Relaxed structures: Hf3Zr4CN6

One point defect at a time was put into Hf3Zr4CN6: N vacancy (site 2 of 6); Zr vacancy (site 1 of 4); Hf vacancy (site 1 of 3). The perfect cell has 28 atoms. Its lattice was held, and the atoms relaxed.

A neutral N vacancy (site 2 of 6) in Hf3Zr4CN6 (P1), 28-atom cell, relaxed in r2SCAN:
27
Lattice="5.3761 1.6164 0.0027 0 6.4654 0 -0.9725 3.2327 9.6735" pbc="T T T"
Hf 1.459 4.847 0.643
Hf 1.433 1.615 0.733
N 2.886 3.222 1.308
N 2.866 6.472 1.307
Zr 4.342 8.108 2.05
Zr 4.33 4.819 2.07
N 0.486 1.614 2.719
Zr 1.991 3.208 3.477
Zr 2.007 6.493 3.466
C 3.429 4.85 4.172
C 3.42 8.086 4.174
Zr -0.477 1.617 4.791
Zr 4.872 6.466 4.905
N 1.03 3.227 5.59
N 1.043 6.471 5.582
Hf 2.486 4.845 6.176
Hf 2.464 8.088 6.208
N 3.872 6.462 6.94
N 3.877 9.702 6.945
Zr 0.018 3.227 7.604
Zr 0.02 6.472 7.607
N 1.509 4.845 8.329
N 1.526 8.086 8.322
Hf 2.949 6.463 8.987
Hf 2.928 9.699 9.017
N -0.962 3.245 9.644
N 4.396 8.069 9.654

A neutral N vacancy (site 2 of 6) in Hf3Zr4CN6 (P1), 28-atom cell, relaxed in PBEsol:
27
Lattice="5.3395 1.6057 0.0019 0 6.423 0 -0.9674 3.2115 9.607" pbc="T T T"
Hf 1.462 4.815 0.627
Hf 1.429 1.605 0.72
N 2.871 3.205 1.315
N 2.86 6.426 1.315
Zr 4.309 8.062 2.029
Zr 4.297 4.78 2.05
N 0.479 1.604 2.708
Zr 1.989 6.454 3.442
Zr 1.973 3.183 3.455
C 3.402 4.821 4.136
C 3.394 8.03 4.139
Zr -0.471 1.606 4.769
Zr 4.837 6.424 4.881
N 1.013 3.208 5.536
N 1.027 6.425 5.528
Hf 2.459 4.813 6.143
Hf 2.438 8.035 6.176
N 3.852 6.42 6.884
N 3.859 9.638 6.89
Zr 0.015 3.208 7.551
Zr 0.018 6.426 7.554
N 1.493 4.814 8.266
N 1.506 8.032 8.262
Hf 2.934 6.419 8.921
Hf 2.911 9.638 8.949
N -0.955 3.216 9.587
N 4.366 8.025 9.596

A neutral Zr vacancy (site 1 of 4) in Hf3Zr4CN6 (P1), 28-atom cell, relaxed in r2SCAN:
27
Lattice="5.3761 1.6164 0.0027 0 6.4654 0 -0.9725 3.2327 9.6735" pbc="T T T"
Hf 1.319 1.64 0.741
Hf 1.434 4.832 0.769
N 2.788 3.167 1.287
N 2.794 6.534 1.272
Zr 4.399 8.08 2.096
N 0.554 1.544 2.741
N 0.567 4.918 2.736
Zr 1.98 3.252 3.419
Zr 2.075 6.443 3.443
C 3.425 4.838 4.232
C 3.453 8.091 4.155
Zr -0.469 1.638 4.748
Zr -0.446 4.824 4.763
N 1.053 3.229 5.564
N 1.058 6.465 5.552
Hf 2.477 4.845 6.229
Hf 2.508 8.084 6.184
N 3.879 6.465 6.951
N 3.876 9.699 6.953
Zr 0.003 3.233 7.605
Zr 0.026 6.467 7.573
N 1.492 4.855 8.335
N 1.491 8.082 8.337
Hf 2.876 6.487 9.05
Hf 2.909 9.676 9.071
N -0.961 6.482 9.579
N 4.373 11.298 9.67

A neutral Zr vacancy (site 1 of 4) in Hf3Zr4CN6 (P1), 28-atom cell, relaxed in PBEsol:
27
Lattice="5.3395 1.6057 0.0019 0 6.423 0 -0.9674 3.2115 9.607" pbc="T T T"
Hf 1.32 1.629 0.726
Hf 1.43 4.801 0.755
N 2.789 3.15 1.292
N 2.791 6.488 1.278
Zr 4.366 8.027 2.073
N 0.541 1.538 2.726
N 0.551 4.88 2.721
Zr 1.957 3.229 3.391
Zr 2.047 6.401 3.418
C 3.426 8.038 4.124
C 3.399 4.807 4.192
Zr -0.463 1.625 4.73
Zr -0.443 4.795 4.74
N 1.036 3.208 5.519
N 1.042 6.422 5.503
Hf 2.455 4.814 6.189
Hf 2.48 8.031 6.153
N 3.86 6.423 6.896
N 3.858 9.635 6.897
Zr 0.025 6.425 7.521
Zr 0.001 3.211 7.555
N 1.475 4.823 8.275
N 1.475 8.029 8.273
Hf 2.864 6.446 8.985
Hf 2.894 9.612 9.001
N -0.958 6.439 9.524
N 4.345 11.225 9.605

A neutral Hf vacancy (site 1 of 3) in Hf3Zr4CN6 (P1), 28-atom cell, relaxed in r2SCAN:
27
Lattice="5.3761 1.6164 0.0027 0 6.4654 0 -0.9725 3.2327 9.6735" pbc="T T T"
Hf 1.455 1.617 0.693
N 2.991 6.552 1.349
N 2.981 3.139 1.355
Zr 4.393 4.877 2.05
Zr 4.499 8.05 2.079
N 0.509 1.631 2.696
N 0.445 4.832 2.83
Zr 1.977 3.255 3.38
Zr 2.005 6.442 3.401
C 3.44 8.081 4.14
C 3.432 4.848 4.154
Zr -0.476 1.622 4.809
Zr 4.876 6.462 4.855
N 1.032 3.236 5.581
N 1.033 6.461 5.585
Hf 2.465 4.843 6.211
Hf 2.481 8.086 6.183
N 3.858 6.466 6.958
N 3.866 9.704 6.952
Zr 0.006 3.201 7.683
Zr -0.027 6.498 7.658
N 1.538 8.102 8.214
N 1.479 4.834 8.335
Hf 2.811 6.494 9.017
Hf 2.924 9.672 9.049
N 4.313 4.939 9.611
N 4.305 7.994 9.625

A neutral Hf vacancy (site 1 of 3) in Hf3Zr4CN6 (P1), 28-atom cell, relaxed in PBEsol:
27
Lattice="5.3395 1.6057 0.0019 0 6.423 0 -0.9674 3.2115 9.607" pbc="T T T"
Hf 1.446 1.605 0.685
N 2.965 6.498 1.346
N 2.957 3.129 1.352
Zr 4.363 4.842 2.029
Zr 4.463 8 2.06
N 0.502 1.62 2.689
N 0.445 4.801 2.805
Zr 1.957 3.231 3.36
Zr 1.98 6.402 3.376
C 3.408 4.817 4.123
C 3.415 8.027 4.109
Zr -0.469 1.611 4.784
Zr 4.848 6.42 4.826
N 1.019 3.214 5.532
N 1.02 6.42 5.535
Hf 2.46 8.033 6.144
Hf 2.443 4.813 6.176
N 3.839 6.425 6.909
N 3.847 9.638 6.897
Zr 0.005 3.184 7.622
Zr -0.025 6.452 7.604
N 1.515 8.047 8.165
N 1.465 4.803 8.271
Hf 2.797 6.45 8.951
Hf 2.907 9.612 8.981
N 4.289 4.898 9.552
N 4.286 7.951 9.564
